Relaxed structures: Cu3SbTe4

Films of Cu3SbTe4 with (100) faces were cut to different thicknesses. Each has the bulk's composition, and bare surfaces. Indices refer to the conventional cell of the ordered crystal (I-42m). The in-plane lattice was held at the bulk's, and all atoms relaxed.

Cu3SbTe4 (I-42m), relaxed in r2SCAN+rVV10:
{"group": "I-42m", "cell": {"a": 6.047, "c": 12.007}, "sites": [["Cu", "2a", 0, 0, 0], ["Cu", "4d", 0, 0.5, 0.25], ["Sb", "2b", 0, 0, 0.5], ["Te", "8i", 0.2294, 0.2294, 0.136]]}

The (100) surface of Cu3SbTe4 (I-42m), 6.0 Å film, relaxed in r2SCAN:
16
Lattice="12.0852 0 0 0 6.0774 0 0 0 18.7498" pbc="T T F"
Te 5.185 1.102 6.27
Te 6.9 4.976 6.27
Cu 6.043 3.039 7.819
Sb 0 3.039 8.197
Cu 4.278 0.861 8.624
Cu 7.807 5.216 8.624
Te 7.905 1.7 9.179
Te 4.18 4.378 9.179
Te 1.862 1.339 9.571
Te 10.223 4.738 9.571
Cu 10.321 2.177 10.126
Cu 1.764 3.9 10.126
Sb 6.043 0 10.553
Cu 0 0 10.93
Te 11.227 1.937 12.479
Te 0.858 4.141 12.479

The (100) surface of Cu3SbTe4 (I-42m), 6.0 Å film, relaxed in PBEsol:
16
Lattice="11.9635 0 0 0 6.0261 0 0 0 18.7498" pbc="T T F"
Te 5.171 1.136 6.28
Te 6.793 4.891 6.28
Cu 5.982 3.013 7.893
Sb 0 3.013 8.273
Cu 4.258 0.982 8.62
Cu 7.705 5.044 8.62
Te 7.903 1.607 9.06
Te 4.061 4.419 9.06
Te 1.921 1.406 9.69
Te 10.043 4.621 9.69
Cu 10.24 2.031 10.13
Cu 1.724 3.996 10.13
Sb 5.982 0 10.476
Cu 0 0 10.856
Te 11.153 1.877 12.47
Te 0.811 4.149 12.47

The (100) surface of Cu3SbTe4 (I-42m), 9.0 Å film, relaxed in r2SCAN:
24
Lattice="12.0852 0 0 0 6.0774 0 0 0 21.7631" pbc="T T F"
Te 5.116 1.084 6.425
Te 6.969 4.993 6.425
Sb 0 3.039 7.617
Cu 6.043 3.039 7.875
Cu 3.5 0.456 8.208
Cu 8.585 5.621 8.208
Te 7.74 1.685 9.294
Te 4.345 4.393 9.294
Te 1.512 1.513 9.362
Te 10.574 4.564 9.362
Cu 0 0 10.882
Sb 6.043 0 10.882
Cu 2.914 3.039 10.882
Cu 9.171 3.039 10.882
Te 10.574 1.513 12.401
Te 1.512 4.564 12.401
Te 4.345 1.685 12.469
Te 7.74 4.393 12.469
Cu 8.585 0.456 13.555
Cu 3.5 5.621 13.555
Cu 6.043 3.039 13.888
Sb 0 3.039 14.146
Te 6.969 1.084 15.338
Te 5.116 4.993 15.338

The (100) surface of Cu3SbTe4 (I-42m), 9.0 Å film, relaxed in PBEsol:
24
Lattice="11.9635 0 0 0 6.0261 0 0 0 21.7631" pbc="T T F"
Te 5.071 1.088 6.469
Te 6.893 4.938 6.469
Sb 0 3.013 7.645
Cu 5.982 3.013 7.913
Cu 3.481 0.478 8.255
Cu 8.482 5.548 8.255
Te 7.676 1.679 9.287
Te 4.287 4.347 9.287
Te 1.499 1.494 9.399
Te 10.464 4.532 9.399
Cu 0 0 10.882
Sb 5.982 0 10.882
Cu 2.893 3.013 10.882
Cu 9.071 3.013 10.882
Te 10.464 1.494 12.364
Te 1.499 4.532 12.364
Te 4.287 1.679 12.476
Te 7.676 4.347 12.476
Cu 8.482 0.478 13.508
Cu 3.481 5.548 13.508
Cu 5.982 3.013 13.85
Sb 0 3.013 14.118
Te 6.893 1.088 15.294
Te 5.071 4.938 15.294

The (100) surface of Cu3SbTe4 (I-42m), 12.1 Å film, relaxed in r2SCAN:
32
Lattice="12.0852 0 0 0 6.0774 0 0 0 24.7765" pbc="T T F"
Te 5.074 1.046 6.513
Te 7.011 5.031 6.513
Sb 0 3.039 7.695
Cu 6.043 3.039 7.836
Cu 3.413 0.304 8.203
Cu 8.672 5.774 8.203
Te 7.814 1.828 9.265
Te 4.271 4.249 9.265
Te 1.502 1.438 9.383
Te 10.583 4.639 9.383
Sb 6.043 0 10.695
Cu 0 0 10.978
Cu 2.962 2.89 10.957
Cu 9.123 3.188 10.957
Te 10.503 1.532 12.284
Te 1.583 4.545 12.284
Te 4.46 1.506 12.492
Te 7.625 4.571 12.492
Cu 9.005 0.149 13.82
Cu 6.043 3.039 13.799
Cu 3.08 5.928 13.82
Sb 0 3.039 14.082
Te 7.545 1.6 15.394
Te 4.54 4.477 15.394
Te 1.772 1.21 15.511
Te 10.314 4.867 15.511
Cu 9.455 2.735 16.573
Cu 2.63 3.342 16.573
Cu 0 0 16.941
Sb 6.043 0 17.082
Te 11.117 1.993 18.264
Te 0.969 4.085 18.264

The (100) surface of Cu3SbTe4 (I-42m), 12.1 Å film, relaxed in PBEsol:
32
Lattice="11.9635 0 0 0 6.0261 0 0 0 24.7765" pbc="T T F"
Te 5.018 1.04 6.617
Te 6.945 4.986 6.617
Sb 0 3.013 7.748
Cu 5.982 3.013 7.895
Cu 3.357 0.279 8.272
Cu 8.606 5.747 8.272
Te 7.785 1.865 9.276
Te 4.179 4.161 9.276
Te 1.471 1.401 9.443
Te 10.493 4.625 9.443
Sb 5.982 0 10.632
Cu 0 0 11.04
Cu 2.913 2.835 10.991
Cu 9.051 3.191 10.991
Te 10.402 1.538 12.296
Te 1.561 4.488 12.296
Te 4.42 1.475 12.481
Te 7.543 4.552 12.481
Cu 5.982 3.013 13.737
Cu 8.895 0.178 13.785
Cu 3.069 5.848 13.785
Sb 0 3.013 14.145
Te 7.453 1.612 15.334
Te 4.511 4.414 15.334
Te 1.803 1.148 15.5
Te 10.161 4.878 15.5
Cu 9.339 2.734 16.504
Cu 2.624 3.292 16.504
Cu 0 0 16.882
Sb 5.982 0 17.028
Te 11 1.973 18.16
Te 0.964 4.053 18.16

The (100) surface of Cu3SbTe4 (I-42m), 15.1 Å film, relaxed in r2SCAN:
40
Lattice="12.0852 0 0 0 6.0774 0 0 0 27.7898" pbc="T T F"
Te 5.086 1.06 6.446
Te 6.999 5.018 6.446
Sb 0 3.039 7.656
Cu 6.043 3.039 7.818
Cu 3.453 0.364 8.182
Cu 8.632 5.713 8.182
Te 7.775 1.771 9.246
Te 4.31 4.306 9.246
Te 1.531 1.486 9.365
Te 10.555 4.591 9.365
Sb 6.043 0 10.766
Cu 0 0 10.887
Cu 2.98 2.96 10.933
Cu 9.105 3.118 10.933
Te 10.448 1.417 12.255
Te 1.637 4.66 12.255
Te 4.438 1.585 12.491
Te 7.647 4.493 12.491
Cu 3.006 0 13.895
Cu 9.079 0 13.895
Sb 0 3.039 13.895
Cu 6.043 3.039 13.895
Te 7.647 1.585 15.299
Te 4.438 4.493 15.299
Te 1.637 1.417 15.534
Te 10.448 4.66 15.534
Cu 0 0 16.902
Cu 9.105 2.96 16.857
Cu 2.98 3.118 16.857
Sb 6.043 0 17.024
Te 10.555 1.486 18.425
Te 1.531 4.591 18.425
Te 4.31 1.771 18.544
Te 7.775 4.306 18.544
Cu 8.632 0.364 19.608
Cu 3.453 5.713 19.608
Cu 6.043 3.039 19.972
Sb 0 3.039 20.134
Te 6.999 1.06 21.343
Te 5.086 5.018 21.343

The (100) surface of Cu3SbTe4 (I-42m), 15.1 Å film, relaxed in PBEsol:
40
Lattice="11.9635 0 0 0 6.0261 0 0 0 27.7898" pbc="T T F"
Te 5.027 1.053 6.545
Te 6.936 4.973 6.545
Sb 0 3.013 7.716
Cu 5.982 3.013 7.868
Cu 3.403 0.347 8.258
Cu 8.561 5.679 8.258
Te 7.732 1.799 9.258
Te 4.232 4.227 9.258
Te 1.512 1.464 9.437
Te 10.452 4.562 9.437
Sb 5.982 0 10.742
Cu 0 0 10.937
Cu 2.947 2.921 10.976
Cu 9.016 3.105 10.976
Te 10.321 1.391 12.263
Te 1.643 4.635 12.263
Te 4.4 1.573 12.511
Te 7.564 4.453 12.511
Cu 2.988 0 13.895
Cu 8.976 0 13.895
Sb 0 3.013 13.895
Cu 5.982 3.013 13.895
Te 7.564 1.573 15.279
Te 4.4 4.453 15.279
Te 1.643 1.391 15.527
Te 10.321 4.635 15.527
Cu 9.016 2.921 16.814
Cu 2.947 3.105 16.814
Cu 0 0 16.853
Sb 5.982 0 17.048
Te 10.452 1.464 18.353
Te 1.512 4.562 18.353
Te 4.232 1.799 18.532
Te 7.732 4.227 18.532
Cu 8.561 0.347 19.532
Cu 3.403 5.679 19.532
Cu 5.982 3.013 19.922
Sb 0 3.013 20.074
Te 6.936 1.053 21.244
Te 5.027 4.973 21.244

The (100) surface of Cu3SbTe4 (I-42m), 15.1 Å film, relaxed in r2SCAN+rVV10:
40
Lattice="12.0077 0 0 0 6.0475 0 0 0 27.7898" pbc="T T F"
Te 5.045 1.055 6.482
Te 6.963 4.992 6.482
Sb 0 3.024 7.67
Cu 6.004 3.024 7.845
Cu 3.421 0.354 8.214
Cu 8.587 5.694 8.214
Te 7.738 1.779 9.262
Te 4.27 4.268 9.262
Te 1.511 1.473 9.393
Te 10.497 4.575 9.393
Sb 6.004 0 10.761
Cu 0 0 10.912
Cu 2.952 2.933 10.951
Cu 9.055 3.114 10.951
Te 10.375 1.408 12.265
Te 1.633 4.64 12.265
Te 4.414 1.575 12.497
Te 7.593 4.472 12.497
Cu 2.993 0 13.895
Cu 9.015 0 13.895
Sb 0 3.024 13.895
Cu 6.004 3.024 13.895
Te 7.593 1.575 15.293
Te 4.414 4.472 15.293
Te 1.633 1.408 15.525
Te 10.375 4.64 15.525
Cu 9.055 2.933 16.838
Cu 2.952 3.114 16.838
Cu 0 0 16.878
Sb 6.004 0 17.029
Te 10.497 1.473 18.397
Te 1.511 4.575 18.397
Te 4.27 1.779 18.528
Te 7.738 4.268 18.528
Cu 8.587 0.354 19.576
Cu 3.421 5.694 19.576
Cu 6.004 3.024 19.945
Sb 0 3.024 20.119
Te 6.963 1.055 21.308
Te 5.045 4.992 21.308
